Relaxed structures: Au2Ag6Sb

The outermost plane of Ag on both faces of a (010) film of Au2Ag6Sb was replaced by Mg, Cd or Hg. The film has 27 atoms in its cell. They relaxed, at the in-plane lattice that an earlier step gave it.

A (010) film of Au2Ag6Sb, about 13 Å thick (on the ordered crystal's own axes), relaxed in PBEsol:
27
Lattice="12.2078 0 0 0 2.9878 0 0 0 24.6256" pbc="T T F"
Ag 3.791 0 6.592
Ag 8.417 0 6.592
Ag 0 0 6.723
Sb 6.104 1.494 7.532
Au 1.968 1.494 8.041
Au 10.24 1.494 8.041
Ag 4.101 0 9.424
Ag 8.107 0 9.424
Ag 0 0 9.508
Ag 6.104 1.494 10.8
Ag 2.171 1.494 10.869
Ag 10.036 1.494 10.869
Sb 0 0 12.313
Au 4.188 0 12.313
Au 8.019 0 12.313
Ag 2.171 1.494 13.757
Ag 6.104 1.494 13.825
Ag 10.036 1.494 13.757
Ag 0 0 15.118
Ag 4.101 0 15.202
Ag 8.107 0 15.202
Au 1.968 1.494 16.584
Au 10.24 1.494 16.584
Sb 6.104 1.494 17.094
Ag 0 0 17.903
Ag 3.791 0 18.034
Ag 8.417 0 18.034

A (010) film of Au2Ag6Sb, about 13 Å thick (on the ordered crystal's own axes), relaxed in r2SCAN:
27
Lattice="12.2078 0 0 0 2.9878 0 0 0 24.6256" pbc="T T F"
Ag 3.727 0 6.407
Ag 8.481 0 6.407
Ag 0 0 6.59
Sb 6.104 1.494 7.282
Au 1.965 1.494 7.961
Au 10.243 1.494 7.961
Ag 4.143 0 9.318
Ag 8.065 0 9.318
Ag 0 0 9.456
Ag 2.207 1.494 10.819
Ag 6.104 1.494 10.779
Ag 10 1.494 10.819
Sb 0 0 12.313
Au 4.193 0 12.313
Au 8.015 0 12.313
Ag 2.207 1.494 13.807
Ag 6.104 1.494 13.847
Ag 10 1.494 13.807
Ag 0 0 15.169
Ag 4.143 0 15.308
Ag 8.065 0 15.308
Au 1.965 1.494 16.664
Au 10.243 1.494 16.664
Sb 6.104 1.494 17.344
Ag 0 0 18.036
Ag 3.727 0 18.219
Ag 8.481 0 18.219

A (010) film of Au2Ag6Sb, about 13 Å thick (on the ordered crystal's own axes), with Mg for the outermost Ag, relaxed in PBEsol:
27
Lattice="12.2078 0 0 0 2.9878 0 0 0 24.4443" pbc="T T F"
Mg 3.614 0 6.359
Mg 8.593 0 6.359
Mg 0 0 6.654
Sb 6.104 1.494 7.487
Au 1.956 1.494 7.87
Au 10.252 1.494 7.87
Ag 4.124 0 9.301
Ag 8.084 0 9.301
Ag 0 0 9.434
Ag 2.187 1.494 10.745
Ag 10.021 1.494 10.745
Ag 6.104 1.494 10.75
Sb 0 0 12.222
Au 4.157 0 12.222
Au 8.051 0 12.222
Ag 2.187 1.494 13.699
Ag 6.104 1.494 13.694
Ag 10.021 1.494 13.699
Ag 0 0 15.01
Ag 4.124 0 15.144
Ag 8.084 0 15.144
Au 1.956 1.494 16.575
Au 10.252 1.494 16.575
Sb 6.104 1.494 16.958
Mg 0 0 17.79
Mg 3.614 0 18.085
Mg 8.593 0 18.085

A (010) film of Au2Ag6Sb, about 13 Å thick (on the ordered crystal's own axes), with Mg for the outermost Ag, relaxed in r2SCAN:
27
Lattice="12.2078 0 0 0 2.9878 0 0 0 24.4443" pbc="T T F"
Mg 3.583 0 6.224
Mg 8.625 0 6.224
Mg 0 0 6.59
Sb 6.104 1.494 7.101
Au 1.968 1.494 7.77
Au 10.24 1.494 7.77
Ag 4.177 0 9.202
Ag 8.031 0 9.202
Ag 0 0 9.39
Ag 2.224 1.494 10.685
Ag 6.104 1.494 10.727
Ag 9.984 1.494 10.685
Sb 0 0 12.222
Au 4.159 0 12.222
Au 8.049 0 12.222
Ag 6.104 1.494 13.718
Ag 2.224 1.494 13.759
Ag 9.984 1.494 13.759
Ag 0 0 15.054
Ag 4.177 0 15.242
Ag 8.031 0 15.242
Au 1.968 1.494 16.674
Au 10.24 1.494 16.674
Sb 6.104 1.494 17.343
Mg 0 0 17.854
Mg 3.583 0 18.22
Mg 8.625 0 18.22

A (010) film of Au2Ag6Sb, about 13 Å thick (on the ordered crystal's own axes), with Cd for the outermost Ag, relaxed in PBEsol:
27
Lattice="12.2078 0 0 0 2.9878 0 0 0 24.4443" pbc="T T F"
Cd 3.637 0 6.14
Cd 8.571 0 6.14
Cd 0 0 6.517
Sb 6.104 1.494 7.651
Au 1.995 1.494 7.915
Au 10.213 1.494 7.915
Ag 4.102 0 9.286
Ag 8.106 0 9.286
Ag 0 0 9.41
Ag 6.104 1.494 10.745
Ag 2.183 1.494 10.759
Ag 10.025 1.494 10.759
Sb 0 0 12.222
Au 4.167 0 12.222
Au 8.041 0 12.222
Ag 2.183 1.494 13.685
Ag 6.104 1.494 13.7
Ag 10.025 1.494 13.685
Ag 0 0 15.035
Ag 4.102 0 15.158
Ag 8.106 0 15.158
Au 1.995 1.494 16.53
Au 10.213 1.494 16.53
Sb 6.104 1.494 16.793
Cd 0 0 17.927
Cd 3.637 0 18.304
Cd 8.571 0 18.304

A (010) film of Au2Ag6Sb, about 13 Å thick (on the ordered crystal's own axes), with Cd for the outermost Ag, relaxed in r2SCAN:
27
Lattice="12.2078 0 0 0 2.9878 0 0 0 24.4443" pbc="T T F"
Cd 3.594 0 5.94
Cd 8.613 0 5.94
Cd 0 0 6.371
Sb 6.104 1.494 7.475
Au 2.002 1.494 7.812
Au 10.206 1.494 7.812
Ag 4.125 0 9.202
Ag 8.082 0 9.202
Ag 0 0 9.342
Ag 2.205 1.494 10.706
Ag 6.104 1.494 10.715
Ag 10.003 1.494 10.706
Sb 0 0 12.222
Au 4.17 0 12.222
Au 8.038 0 12.222
Ag 2.205 1.494 13.738
Ag 6.104 1.494 13.73
Ag 10.003 1.494 13.738
Ag 0 0 15.102
Ag 4.125 0 15.242
Ag 8.082 0 15.242
Au 2.002 1.494 16.632
Au 10.206 1.494 16.632
Sb 6.104 1.494 16.969
Cd 0 0 18.074
Cd 3.594 0 18.504
Cd 8.613 0 18.504

A (010) film of Au2Ag6Sb, about 13 Å thick (on the ordered crystal's own axes), with Hg for the outermost Ag, relaxed in PBEsol:
27
Lattice="12.2078 0 0 0 2.9878 0 0 0 24.4443" pbc="T T F"
Hg 3.569 0 5.929
Hg 8.639 0 5.929
Hg 0 0 6.419
Sb 6.104 1.494 7.745
Au 2.025 1.494 7.957
Au 10.183 1.494 7.957
Ag 4.101 0 9.27
Ag 8.107 0 9.27
Ag 0 0 9.388
Ag 6.104 1.494 10.75
Ag 2.182 1.494 10.767
Ag 10.026 1.494 10.767
Sb 0 0 12.222
Au 4.162 0 12.222
Au 8.046 0 12.222
Ag 2.182 1.494 13.677
Ag 6.104 1.494 13.694
Ag 10.026 1.494 13.677
Ag 0 0 15.057
Ag 4.101 0 15.175
Ag 8.107 0 15.175
Au 2.025 1.494 16.487
Au 10.183 1.494 16.487
Sb 6.104 1.494 16.7
Hg 0 0 18.026
Hg 3.569 0 18.516
Hg 8.639 0 18.516

A (010) film of Au2Ag6Sb, about 13 Å thick (on the ordered crystal's own axes), with Hg for the outermost Ag, relaxed in r2SCAN:
27
Lattice="12.2078 0 0 0 2.9878 0 0 0 24.4443" pbc="T T F"
Hg 3.394 0 5.601
Hg 8.814 0 5.601
Hg 0 0 6.147
Sb 6.104 1.494 7.639
Au 2.031 1.494 7.868
Au 10.177 1.494 7.868
Ag 4.114 0 9.193
Ag 8.094 0 9.193
Ag 0 0 9.281
Ag 2.185 1.494 10.715
Ag 6.104 1.494 10.721
Ag 10.023 1.494 10.715
Sb 0 0 12.222
Au 4.152 0 12.222
Au 8.056 0 12.222
Ag 2.185 1.494 13.73
Ag 6.104 1.494 13.723
Ag 10.023 1.494 13.73
Ag 0 0 15.163
Ag 4.114 0 15.251
Ag 8.094 0 15.251
Au 2.031 1.494 16.576
Au 10.177 1.494 16.576
Sb 6.104 1.494 16.806
Hg 0 0 18.298
Hg 3.394 0 18.843
Hg 8.814 0 18.843
